Trigonal Bi2InSbS6 from first principles

Bi2InSbS6 was derived from Bi2InSbTe6 (R3m; itself made from Bi2Te3 by substitution) by replacing Te by S.

We optimised the atoms and lattice with plane-wave PBE+D3(BJ) in Quantum ESPRESSO, keeping the symmetry. We then ran r2SCAN+rVV10 (VASP) on the result. For comparison we relaxed it with rVV10 (VASP).

Computing times, on virtual CPUs of a shared server
Method | k-points | One run
PBE+D3(BJ) (Quantum ESPRESSO) | 7×7×7 | 6.2 min on 8 CPUs
rVV10 (VASP) | 7×7×7 | not given
r2SCAN+rVV10 (VASP) | 7×7×7 | not given
One run is the wall time to compute the 10-atom cell from scratch, at fixed geometry with those k-points, plus any analysis of its bands, orbitals and charges, which differs between methods.

Spin-orbit coupling is left out of the properties listed below, though the crystal holds Bi. The formation energy's elemental references include the S8 molecule.

Property | PBE+D3(BJ) | r2SCAN+rVV10 | rVV10
Band gap (eV) | 0.62 | 0.84 | 0.60
Formation energy (eV/atom) | −0.489 | n/a | −0.487
Volume per atom (Å³) | 24.12 | n/a | 25.43
Harmonic-mean electron mass (m_e) | n/a | 0.244 | 0.221
Harmonic-mean hole mass (m_e) | n/a | 0.57 | 0.70

In PBE+D3(BJ) the gap is direct; the valence edge is mainly S p; the conduction edge is mainly Sb p and Bi p.

The crystal is trigonal (R3m). Its primitive cell in POSCAR format:
Bi2InSbS6
1.0
-1.964 -3.4018 0
3.9281 0 0
0 2.2679 18.0527
In Sb S Bi
1 1 6 2
Direct
0.403 0.2015 0.6045
0.5967 0.2983 0.895
0.2114 0.6057 0.8172
0.9961 0.9981 0.9942
0.7799 0.89 0.6699
0.2157 0.1078 0.3235
0.0071 0.5035 0.5106
0.7875 0.3938 0.1813
0.3987 0.6994 0.0981
0.6037 0.8019 0.4056

In has 6 S at 2.56 to 2.83 Å; Bi has 6 S at 2.71 to 2.96 Å; Sb has 6 S at 2.67 to 2.89 Å.